Relaxed structures: InAl9Sb10

One point defect at a time was put into InAl9Sb10: Al vacancy (site 9 of 9); Sb vacancy (site 3 of 10). The perfect cell has 40 atoms. Its lattice was held, and the atoms relaxed.

InAl9Sb10 (P1), relaxed in r2SCAN+D4:
40
Lattice="0.0015 8.7763 -0.0009 -0.5456 -4.389 7.5584 17.8933 -2.191 -0.0115" pbc="T T T"
Al 17.86 -2.191 0.006
Al 17.861 2.197 0.006
Sb 8.065 0.001 0.565
Sb 8.066 4.389 0.564
Al 10.715 0.002 0.75
Al 10.716 4.39 0.749
Sb 0.796 2.194 1.32
Sb 0.797 6.582 1.319
Al 3.469 2.195 1.513
Al 3.47 6.583 1.513
Sb 11.472 -2.192 2.076
Sb 11.473 2.196 2.075
Al 14.124 -2.192 2.259
Al 14.124 2.196 2.259
Sb 4.325 0.001 2.742
Sb 4.325 4.389 2.741
Al 6.977 0.001 3.007
Al 6.978 4.389 3.007
Sb 14.911 0.002 3.566
Sb 14.911 4.39 3.565
Al 17.567 0.003 3.744
Al 17.567 4.391 3.743
Sb 7.744 -2.193 4.34
Sb 7.744 2.195 4.34
Al 10.411 -2.193 4.532
Al 10.412 2.196 4.531
Sb 0.39 0 5.091
Sb 0.391 4.388 5.091
In 3.184 0 5.281
In 3.185 4.389 5.28
Sb 11.213 -4.387 5.846
Sb 11.213 0.001 5.845
Al 13.877 -4.386 6.037
Al 13.878 0.002 6.036
Sb 4.086 -2.194 6.71
Sb 4.087 2.195 6.709
Al 6.732 -2.194 6.817
Al 6.732 2.194 6.817
Sb 14.652 -2.192 7.368
Sb 14.652 2.196 7.368

A neutral Al vacancy (site 9 of 9) in InAl9Sb10 (P1), 40-atom cell, relaxed in r2SCAN:
39
Lattice="-0.0018 8.8041 0.0014 -0.5433 -4.4008 7.5881 17.952 -2.2046 -0.0064" pbc="T T T"
Al 17.925 -2.204 0.015
Al 17.921 2.209 0.016
Sb 7.936 -0.09 0.493
Sb 7.957 4.493 0.466
Al 10.642 -0.055 0.696
Al 10.638 4.409 0.704
Sb 0.79 2.208 1.332
Sb 0.852 6.61 1.311
Al 3.485 2.217 1.549
Al 3.572 6.622 1.494
Sb 11.433 2.185 2.028
Sb 11.478 -2.224 2.056
Al 14.16 -2.216 2.261
Al 14.127 2.205 2.254
Sb 4.322 0.024 2.812
Sb 4.327 4.411 2.806
Al 6.992 0.017 3.019
Al 7.001 4.343 2.995
Sb 14.933 0.001 3.575
Sb 15 4.393 3.581
Al -0.236 -2.192 3.787
Al 17.615 0.006 3.772
Sb 7.726 -2.226 4.331
Al 10.404 -2.217 4.527
Sb 7.698 2.178 4.452
Al 10.375 2.183 4.513
Sb 0.457 0.042 5.139
Sb 0.45 4.383 5.136
In 3.303 0.171 5.428
In 3.29 4.28 5.421
Sb 11.227 -4.426 5.836
Sb 11.212 -0.009 5.844
Al 13.915 -4.408 6.049
Al 13.895 -0.007 6.055
Sb 4.072 -2.179 6.743
Al 6.732 -2.201 6.842
Sb 4.645 2.244 6.901
Sb 14.691 -2.202 7.39
Sb 14.692 2.192 7.389

A neutral Al vacancy (site 9 of 9) in InAl9Sb10 (P1), 40-atom cell, relaxed in PBEsol:
39
Lattice="-0.0018 8.7792 0.0013 -0.5465 -4.3884 7.5549 17.8946 -2.1984 -0.0179" pbc="T T T"
Al 17.871 -2.201 -0.001
Al 17.857 2.202 0.001
Sb 7.885 4.541 0.446
Sb 7.88 -0.155 0.46
Al 10.585 -0.056 0.685
Al 10.571 4.414 0.692
Sb 0.787 2.2 1.321
Sb 0.88 6.588 1.287
Al 3.604 6.6 1.429
Al 3.478 2.21 1.534
Sb 11.432 -2.213 2.045
Sb 11.337 2.187 2.018
Al 14.111 -2.213 2.243
Al 14.04 2.205 2.234
Sb 4.323 0.017 2.786
Sb 4.322 4.403 2.787
Al 6.991 0.041 3.004
Al 6.989 4.317 2.99
Sb 14.869 0.007 3.545
Sb 14.962 4.374 3.55
Al 17.55 0.005 3.738
Al -0.214 6.585 3.759
Sb 7.68 -2.214 4.317
Al 10.352 -2.208 4.507
Sb 7.599 2.179 4.527
Al 10.289 2.184 4.506
Sb 0.46 0.04 5.111
Sb 0.47 4.361 5.112
In 3.297 0.191 5.403
In 3.302 4.227 5.41
Sb 11.18 -4.411 5.806
Sb 11.155 -0.001 5.814
Al 13.867 -4.395 6.008
Al 13.836 -0.003 6.018
Sb 4.069 -2.178 6.698
Al 6.729 -2.196 6.844
Sb 4.816 2.216 6.85
Sb 14.639 2.187 7.345
Sb 14.624 -2.193 7.352

A neutral Al vacancy (site 9 of 9) in InAl9Sb10 (P1), 40-atom cell, relaxed in r2SCAN+D4:
39
Lattice="0.0015 8.7763 -0.0009 -0.5456 -4.389 7.5584 17.8933 -2.191 -0.0115" pbc="T T T"
Al 17.867 -2.191 0.009
Al 17.862 2.209 0.01
Sb 7.901 -0.102 0.48
Sb 7.92 4.495 0.457
Al 10.601 -0.054 0.686
Al 10.597 4.404 0.694
Sb 0.786 2.201 1.325
Sb 0.86 6.589 1.299
Al 3.473 2.212 1.541
Al 3.573 6.602 1.478
Sb 11.438 -2.213 2.045
Sb 11.382 2.182 2.013
Al 14.112 -2.206 2.248
Al 14.072 2.204 2.239
Sb 4.311 0.026 2.799
Sb 4.316 4.398 2.793
Al 6.974 0.025 3.005
Al 6.981 4.328 2.983
Sb 14.88 0.006 3.554
Sb 14.957 4.382 3.558
Al 17.554 0.011 3.749
Al -0.23 -2.188 3.769
Sb 7.695 -2.215 4.313
Al 10.365 -2.207 4.507
Sb 7.659 2.175 4.454
Al 10.331 2.179 4.493
Sb 0.456 0.041 5.117
Sb 0.455 4.365 5.114
In 3.293 0.178 5.407
In 3.285 4.255 5.403
Sb 11.187 -4.41 5.808
Sb 11.171 -0.005 5.815
Al 13.868 -4.391 6.019
Al 13.846 -0.002 6.025
Sb 4.057 -2.173 6.713
Al 6.71 -2.193 6.819
Sb 4.678 2.233 6.875
Sb 14.638 -2.191 7.356
Sb 14.644 2.188 7.353

A neutral Sb vacancy (site 3 of 10) in InAl9Sb10 (P1), 40-atom cell, relaxed in r2SCAN:
39
Lattice="-0.0018 8.8041 0.0014 -0.5433 -4.4008 7.5881 17.952 -2.2046 -0.0064" pbc="T T T"
Al 17.939 -2.212 0.011
Al 17.904 2.21 0.016
Sb 8.14 -0.104 0.617
Al 10.119 4.733 0.655
Al 10.79 0.164 0.774
Sb 0.777 2.207 1.343
Sb 0.852 6.592 1.324
Al 3.555 6.525 1.521
Al 3.48 2.159 1.559
Sb 11.333 2.509 1.951
Sb 11.43 -2.111 2.056
Al 14.036 2.328 2.22
Al 14.125 -2.173 2.255
Sb 4.347 -0.049 2.766
Sb 4.454 4.334 2.765
Al 7.163 4.335 2.925
Al 7.006 0.031 3.053
Sb 14.808 0.09 3.571
Sb 14.983 4.443 3.581
Al 17.529 0.022 3.765
Al -0.271 6.586 3.783
Sb 7.813 -2.216 4.314
Sb 7.799 2.191 4.428
Al 10.464 2.257 4.476
Al 10.489 -2.112 4.573
Sb 0.385 0.027 5.112
Sb 0.473 4.359 5.127
In 3.214 0.013 5.324
In 3.352 4.17 5.359
Sb 11.248 -4.35 5.86
Sb 11.124 0.106 5.942
Al 13.922 -4.358 6.057
Al 13.828 0.055 6.096
Al 6.624 -2.634 6.637
Sb 4.037 -2.272 6.728
Sb 4.432 2.014 6.857
Al 7.233 1.819 7.098
Sb 14.677 -2.148 7.396
Sb 14.705 2.239 7.401

A neutral Sb vacancy (site 3 of 10) in InAl9Sb10 (P1), 40-atom cell, relaxed in PBEsol:
39
Lattice="-0.0018 8.7792 0.0013 -0.5465 -4.3884 7.5549 17.8946 -2.1984 -0.0179" pbc="T T T"
Al 0.022 -0.003 0.009
Al 17.841 2.205 0.008
Sb 8.11 -0.105 0.598
Al 10.763 0.141 0.797
Al 9.89 4.68 0.833
Sb 0.779 2.21 1.348
Sb 0.861 6.572 1.316
Al 3.487 2.179 1.536
Al 3.559 6.503 1.481
Sb 11.275 2.476 1.996
Sb 11.358 -2.137 2.089
Al 13.97 2.308 2.229
Al 14.064 -2.185 2.254
Sb 4.336 -0.043 2.717
Sb 4.606 4.336 2.651
Al 7.39 4.359 2.683
Al 6.987 0.05 3.033
Sb 14.708 0.077 3.586
Sb 14.931 4.416 3.578
Al 17.442 0.028 3.741
Al -0.268 6.567 3.764
Sb 7.801 -2.211 4.244
Sb 7.764 2.229 4.366
Al 10.419 2.193 4.519
Al 10.459 -2.085 4.619
Sb 0.371 0.033 5.085
Sb 0.515 4.349 5.082
In 3.413 4.194 5.213
In 3.192 0.043 5.255
Sb 11.195 -4.36 5.852
Al 13.866 -4.356 6.046
Al 13.724 0.048 6.116
Sb 11.005 0.093 6.078
Al 6.575 -2.675 6.531
Sb 4 -2.241 6.653
Sb 4.399 2.051 6.768
Al 7.152 1.839 7.013
Sb 14.614 -2.151 7.381
Sb 14.668 2.224 7.378

A neutral Sb vacancy (site 3 of 10) in InAl9Sb10 (P1), 40-atom cell, relaxed in r2SCAN+D4:
39
Lattice="0.0015 8.7763 -0.0009 -0.5456 -4.389 7.5584 17.8933 -2.191 -0.0115" pbc="T T T"
Al 17.887 -2.198 0.005
Al 17.845 2.21 0.012
Sb 8.114 -0.1 0.612
Al 10.051 4.716 0.67
Al 10.758 0.165 0.772
Sb 0.775 2.201 1.34
Sb 0.855 6.571 1.316
Al 3.548 6.504 1.512
Al 3.469 2.157 1.551
Sb 11.289 2.505 1.945
Sb 11.387 -2.107 2.049
Al 14.076 -2.166 2.244
Al 13.984 2.325 2.208
Sb 4.333 -0.046 2.749
Sb 4.467 4.323 2.738
Al 7.182 4.325 2.86
Al 6.984 0.036 3.04
Sb 14.748 0.094 3.556
Sb 14.937 4.431 3.563
Al 17.463 0.03 3.744
Al -0.266 6.562 3.765
Sb 7.788 -2.209 4.287
Sb 7.771 2.195 4.403
Al 10.428 2.244 4.463
Al 10.455 -2.1 4.561
Sb 0.377 0.027 5.09
Sb 0.483 4.343 5.102
In 3.196 0.016 5.295
In 3.356 4.157 5.322
Sb 11.209 -4.337 5.836
Sb 11.074 0.106 5.939
Al 13.874 -4.342 6.032
Al 13.772 0.058 6.075
Al 6.599 -2.625 6.602
Sb 4.019 -2.26 6.696
Sb 4.419 2.008 6.824
Al 7.201 1.815 7.063
Sb 14.625 -2.138 7.366
Sb 14.66 2.234 7.368
